Relaxed structures: ScInN2

In ScInN2, every Sc atom was replaced by Y or Lu. Each began in the structure of ScInN2, and the atoms and the lattice relaxed within its symmetry.

YInN2 (I41/amd), relaxed in r2SCAN (VASP):
{"group": "I4_1/amd", "origin": 2, "cell": {"a": 4.853, "c": 9.329}, "sites": [["In", "4b", 0, 0.25, 0.375], ["N", "8e", 0, 0.25, 0.129], ["Y", "4a", 0, 0.25, 0.875]]}

LuInN2 (I41/amd), relaxed in PBEsol (VASP):
{"group": "I4_1/amd", "origin": 2, "cell": {"a": 4.735, "c": 9.236}, "sites": [["In", "4b", 0, 0.25, 0.375], ["Lu", "4a", 0, 0.25, 0.875], ["N", "8e", 0, 0.25, 0.1249]]}

YInN2 (I41/amd), held on the lattice of ScInN2, relaxed in r2SCAN (VASP):
{"group": "I4_1/amd", "origin": 2, "cell": {"a": 4.604, "c": 9.137}, "sites": [["In", "4b", 0, 0.25, 0.375], ["N", "8e", 0, 0.25, 0.1283], ["Y", "4a", 0, 0.25, 0.875]]}

YInN2 (I41/amd), held on the lattice of ScInN2, relaxed in PBEsol (VASP):
{"group": "I4_1/amd", "origin": 2, "cell": {"a": 4.584, "c": 9.079}, "sites": [["In", "4b", 0, 0.25, 0.375], ["N", "8e", 0, 0.25, 0.1273], ["Y", "4a", 0, 0.25, 0.875]]}
